Crystal record: RuRh7Pt4 (P-3m1)

The starting structure is a calculated one from the Alexandria database (agm006053373).

Our DFT code relaxed the cell in r2SCAN, with our DFT code's soft PAW datasets, plane waves to 500 eV, Gaussian smearing of 0.1 eV. A copy was also relaxed with PBEsol (our DFT code), the machine-learned potential MACE-MPA-0 and the hybrid HSE06 (our DFT code).

Computing times, on virtual CPUs of a shared AMD EPYC server
Method | k-points | One run
r2SCAN (our DFT code) | 14×14×1 | 60 s on 1 CPU
r2SCAN (VASP) | 14×14×1 | not given
PBEsol (our DFT code) | 14×14×1 | 32 s on 1 CPU
r2SCAN+SOC (our DFT code) | 14×14×1 | 54 s on 2 CPUs
HSE06 (our DFT code) | 13×13×1 | 29 s on 8 CPUs
HISS (our DFT code) | 13×13×1 | 37 s on 8 CPUs
MACE-MPA-0 | n/a | under 1 s on 1 CPU
PBEsol+DMFT (w2dynamics) | 14×14×2 | not given
One run is the wall time to compute the 12-atom cell from scratch, at fixed geometry with those k-points, plus any analysis of its bands, orbitals and charges, which differs between methods. DMFT's k-points and times are for primitive cells, which can have fewer atoms, and one run covers its bands and all the iterations of its loop.

HSE06 tends to make a metal's bands too wide and its moments too large, so a GGA is often nearer to measurement. The density of states is a broadened average over interpolated bands, and can be 20% or more from the value at the Fermi level itself. The k-mesh alone can make changes of about 3% in the density of states, so its trend here is hardly resolved.

data_RuRh7Pt4
_symmetry_space_group_name_H-M 'P-3m1'
_symmetry_Int_Tables_number 164
_cell_length_a 2.721
_cell_length_b 2.721
_cell_length_c 26.667
_cell_angle_alpha 90
_cell_angle_beta 90
_cell_angle_gamma 120
loop_
_atom_site_label
_atom_site_fract_x
_atom_site_fract_y
_atom_site_fract_z
Ru1 0 0 0
Rh1 0 0 0.5
Rh2 0 0 0.2512
Rh3 0.3333 0.6667 0.0796
Rh4 0.3333 0.6667 0.331
Pt1 0.6667 0.3333 0.4157
Pt2 0.6667 0.3333 0.1658

Method | Formation energy (eV/atom) | Bulk modulus (GPa) | Density of states within 0.4 eV of E_F (states/eV per atom) | Shear modulus (GPa)
r2SCAN | −0.005 | n/a | 1.39 | n/a
PBEsol | −0.003 | 296 | 1.42 | 142
MACE-MPA-0 | −0.005 | 270 | n/a | 118
HSE06 | −0.011 | 289 | 1.00 | n/a

At 0 K, PBEsol finds no imaginary vibration at the zone centre.